Relaxed structures: AlPOTeSe2

In AlPOTeSe2, every Al atom was replaced by Sc, Ga or In. Each began in the structure of AlPOTeSe2, and the atoms and the lattice relaxed within its symmetry.

AlPOTeSe2 (P1), relaxed in r2SCAN+D3(BJ)-ATM (our DFT code):
6
Lattice="5.3775 0.1928 -0.0388 0.2127 6.1066 0.2102 2.6639 3.2843 4.7205" pbc="T T T"
Te 1.423 1.847 0.949
Se 4.23 4.949 1.637
P 5.55 3.42 2.512
O 6.626 4.031 3.465
Se 4.435 8.1 3.772
Al 7.902 3.524 4.595

AlPOTeSe2 (P1), relaxed in TM (VASP):
6
Lattice="5.3445 0.1841 0.0013 0.2051 6.0451 0.1965 2.6781 3.238 4.6963" pbc="T T T"
Te 1.474 1.786 0.972
Se 4.16 4.855 1.616
P 5.538 3.387 2.521
O 6.602 4.04 3.48
Se 4.427 7.985 3.763
Al 7.872 3.486 4.612

AlPOTeSe2 (P1), relaxed in HSE06 (our DFT code):
6
Lattice="5.5307 0.1594 -0.0741 0.1738 6.2626 0.2078 2.6855 3.3511 4.6523" pbc="T T T"
Te 1.366 1.913 0.924
Se 4.387 5.024 1.59
P 5.668 3.458 2.45
O 6.763 4.032 3.397
Se 4.465 8.344 3.707
Al 8.085 3.555 4.483

ScPOTeSe2 (P1), relaxed in PBEsol (our DFT code):
6
Lattice="4.9447 0.6576 0.3277 0.7114 6.3502 0.1833 3.0276 3.5968 5.1335" pbc="T T T"
Sc 4.601 0.922 0.486
Te 1.811 2.169 0.8
Se 4.189 5.445 2.157
P 5.56 3.912 2.985
O 6.577 4.577 3.968
Se 5.154 8.646 4.179

ScPOTeSe2 (P1), relaxed in HSE06 (our DFT code):
6
Lattice="5.0543 0.6175 0.3505 0.6625 6.43 0.2172 3.0747 3.6375 5.2603" pbc="T T T"
Sc 4.682 0.869 0.438
Te 1.758 2.142 0.89
Se 4.327 5.47 2.26
P 5.677 3.932 3.075
O 6.691 4.568 4.053
Se 5.18 8.818 4.339

GaPOTeSe2 (P1), relaxed in PBEsol (our DFT code):
6
Lattice="5.2862 0.1954 -0.0253 0.2153 6.0279 0.1872 2.6346 3.226 4.7422" pbc="T T T"
Te 1.463 1.866 0.922
Se 4.072 4.858 1.632
P 5.462 3.384 2.539
O 6.499 4.073 3.479
Se 4.389 7.895 3.722
Ga 7.839 3.424 4.712

GaPOTeSe2 (P1), relaxed in TM (VASP):
6
Lattice="5.3115 0.1878 0.0042 0.208 6.0395 0.168 2.6671 3.2143 4.7088" pbc="T T T"
Ga 5.201 0.206 0.008
Te 1.49 1.809 0.954
Se 4.087 4.803 1.597
P 5.514 3.388 2.533
O 6.542 4.104 3.467
Se 4.417 7.932 3.689

GaPOTeSe2 (P1), relaxed in HSE06 (our DFT code):
6
Lattice="5.5275 0.1596 -0.0755 0.1736 6.2625 0.1956 2.683 3.3409 4.6625" pbc="T T T"
Te 1.387 1.93 0.931
Se 4.341 4.978 1.556
P 5.667 3.464 2.463
O 6.728 4.092 3.391
Se 4.456 8.31 3.644
Ga 8.135 3.518 4.57

InPOTeSe2 (P1), relaxed in PBEsol (our DFT code) (doubtful: two programs disagree under PBEsol):
6
Lattice="5.202 0.3112 0.0451 0.3409 6.1271 0.1829 2.7223 3.3182 5.0408" pbc="T T T"
In 5.485 6.429 0.327
Te 1.567 2.086 0.914
Se 4.001 4.977 1.887
P 5.458 3.527 2.742
O 6.434 4.264 3.692
Se 4.667 8.008 3.893

InPOTeSe2 (P1), relaxed in r2SCAN+D3(BJ)-ATM (our DFT code):
6
Lattice="5.26 0.3325 0.0273 0.3634 6.2054 0.1942 2.7453 3.3778 5.0513" pbc="T T T"
In 5.564 6.53 0.324
Te 1.537 2.098 0.93
Se 4.097 5.064 1.89
P 5.525 3.595 2.738
O 6.515 4.298 3.677
Se 4.724 8.189 3.892

InPOTeSe2 (P1), relaxed in HSE06 (our DFT code):
6
Lattice="5.6336 0.2227 -0.0438 0.2435 6.4276 0.1938 2.7984 3.4485 4.8596" pbc="T T T"
In 5.85 6.651 0.212
Te 1.455 2.168 0.914
Se 4.424 5.092 1.729
P 5.805 3.597 2.591
O 6.827 4.247 3.527
Se 4.76 8.499 3.726

ScPOTeSe2 (P1), held on the lattice of AlPOTeSe2, relaxed in r2SCAN (our DFT code):
6
Lattice="5.4759 0.1781 -0.0584 0.1953 6.2144 0.2119 2.6844 3.3363 4.6932" pbc="T T T"
Te 1.545 2.065 0.959
Se 4.198 4.908 1.629
P 5.58 3.438 2.467
O 6.56 4.146 3.453
Se 4.606 8.102 3.719
Sc 8.082 3.578 4.537

ScPOTeSe2 (P1), held on the lattice of AlPOTeSe2, relaxed in PBEsol (our DFT code):
6
Lattice="5.3178 0.2026 -0.0227 0.2249 6.0289 0.2061 2.6559 3.2445 4.7369" pbc="T T T"
Te 1.593 2.02 0.936
Se 4.017 4.831 1.695
P 5.441 3.371 2.507
O 6.423 4.094 3.5
Se 4.575 7.781 3.778
Sc 7.891 3.497 4.622

ScPOTeSe2 (P1), held on the lattice of AlPOTeSe2, relaxed in TM (VASP):
6
Lattice="5.3449 0.1844 0.0018 0.2055 6.0431 0.1969 2.6788 3.2374 4.6969" pbc="T T T"
Te 1.632 1.965 1.003
Se 4.033 4.764 1.64
P 5.476 3.363 2.505
O 6.414 4.14 3.499
Se 4.585 7.794 3.745
Sc 7.939 3.507 4.578

ScPOTeSe2 (P1), held on the lattice of AlPOTeSe2, relaxed in HSE06 (our DFT code):
6
Lattice="5.5311 0.1593 -0.074 0.1738 6.2618 0.208 2.6858 3.3509 4.6519" pbc="T T T"
Te 1.52 2.097 0.947
Se 4.249 4.912 1.596
P 5.618 3.437 2.435
O 6.604 4.129 3.421
Se 4.607 8.171 3.679
Sc 8.14 3.578 4.473
